Computed properties of SrPdIrAl5 (Imm2)

This crystal was derived from SrPdNiAl5 (Imm2) by replacing Ni by Ir.

We optimised the atoms and lattice with plane-wave r2SCAN in our DFT code, keeping the symmetry. For comparison we relaxed it with the hybrid HSE06 (our DFT code), PBEsol (our DFT code) and the machine-learned potential PET-OMat-S.

Computing times, on virtual CPUs of a shared AMD EPYC server
Method | k-points | One run
r2SCAN (our DFT code) | 11×11×11 | 3.3 min on 1 CPU
PBEsol (our DFT code) | 11×11×11 | 2.2 min on 1 CPU
HLE17 (VASP) | 11×11×11 | not given
r2SCAN+rVV10 (our DFT code) | 11×11×11 | 2.8 min on 1 CPU
HSE06 (our DFT code) | 9×9×9 | 1.7 min on 12 CPUs
PET-OMat-S | n/a | under 1 s on 1 CPU
One run is the wall time to compute the 8-atom cell from scratch, at fixed geometry with those k-points, plus any analysis of its bands, orbitals and charges, which differs between methods.

HSE06 tends to make a metal's bands too wide and its moments too large, so a GGA is often nearer to measurement. The density of states is a broadened average over interpolated bands, and can be 20% or more from the value at the Fermi level itself.

Formation energy (eV/atom): r2SCAN gives −0.704, HSE06 gives −0.743, PBEsol gives −0.641, PET-OMat-S gives −0.643
Volume per atom (Å³): r2SCAN gives 18.94, HSE06 gives 18.96, PBEsol gives 18.63, PET-OMat-S gives 19.18
Bulk modulus (GPa): r2SCAN gives 79, HSE06 gives 77, PBEsol gives 83, PET-OMat-S gives 75
Density of states at E_F (states/eV per atom): r2SCAN gives 0.38, HSE06 gives 0.34, PBEsol gives 0.41
Shear modulus (GPa): r2SCAN gives 44, HSE06 gives 42, PBEsol gives 42, PET-OMat-S gives 38
Debye temperature from elasticity (K): r2SCAN gives 346, HSE06 gives 337, PBEsol gives 335, PET-OMat-S gives 322

It has no band gap in r2SCAN. It has none in HSE06 either. RPA@r2SCAN in the program VASP has no result, as it didn't converge within the allowed steps.

At 0 K, PBEsol finds no imaginary vibration at the zone centre.

The crystal is orthorhombic, Imm2 (No. 44), with a = 4.110 Å, b = 7.323 Å, c = 10.068 Å. Its sites are Al 2b (1/2, 0, 0.4982), 4d (0, 0.185, 0.3340), 4d (0, 0.192, 0.6545); Ir 2b (1/2, 0, 0.2629); Sr 2a (0, 0, 0.9961); Pd 2b (0, 1/2, 0.2343).